Pd4NiAgSn2 (Pmmm)

This crystal was built from Pd4NiCuSn2 (Pmmm; itself made from Pd2CuSn by substitution) by replacing Cu by Ag.

Our DFT code relaxed the cell in r2SCAN, with our DFT code's soft PAW datasets, plane waves to 500 eV, Gaussian smearing of 0.1 eV. A copy was also relaxed with the hybrid HSE06 (our DFT code), PBEsol (our DFT code) and the machine-learned potential SevenNet-0.

Computing times, on virtual CPUs of a shared AMD EPYC server
Method | k-points | One run
r2SCAN (our DFT code) | 10×10×5 | 2.2 min on 1 CPU
PBEsol (our DFT code) | 10×10×5 | 90 s on 1 CPU
r2SCAN (our DFT code, second run) | 10×10×5 | 89 s on 1 CPU
MS1 (VASP) | 10×10×5 | not given
HSE06 (our DFT code) | 8×8×4 | 83 s on 6 CPUs
HISS (our DFT code) | 8×8×4 | 95 s on 6 CPUs
SevenNet-0 | n/a | under 1 s on 1 CPU
One run is the wall time to compute the 8-atom cell from scratch, at fixed geometry with those k-points, plus any analysis of its bands, orbitals and charges, which differs between methods.

The properties listed below are for a state with no moment on Ni. HSE06 tends to make a metal's bands too wide and its moments too large, so a GGA is often nearer to measurement. The density of states is a broadened average over interpolated bands, and can be 20% or more from the value at the Fermi level itself.

The crystal is orthorhombic (Pmmm). Its primitive cell in POSCAR format:
Pd4NiAgSn2
1.0
0 0 3.9007
-4.0449 0 0
0 -8.0304 0
Ni Ag Pd Sn
1 1 4 2
Direct
0.5 0 0.5
0 0.5 0.5
0.5 0.5 0.7427
0.5 0.5 0.2573
0.5 0 0
0 0.5 0
0 0 0.7539
0 0 0.2461

At 0 K, PBEsol finds no imaginary vibration at the zone centre, though SevenNet-0 finds a vibration that is very soft or unstable.

Property | r2SCAN | HSE06 | PBEsol | SevenNet-0
Formation energy (eV/atom) | −0.300 | −0.443 | −0.362 | −0.343
Volume per atom (Å³) | 15.84 | 15.83 | 15.50 | 16.39
Bulk modulus (GPa) | n/a | n/a | n/a | 136
Density of states at E_F (states/eV per atom) | 0.44 | 0.30 | 0.43 | n/a
Highest phonon at Γ (cm⁻¹) | n/a | n/a | 209 | 167

It has no band gap in r2SCAN, and the states at the Fermi level are mainly Pd d and Sn p. It has none in HSE06 or HISS either.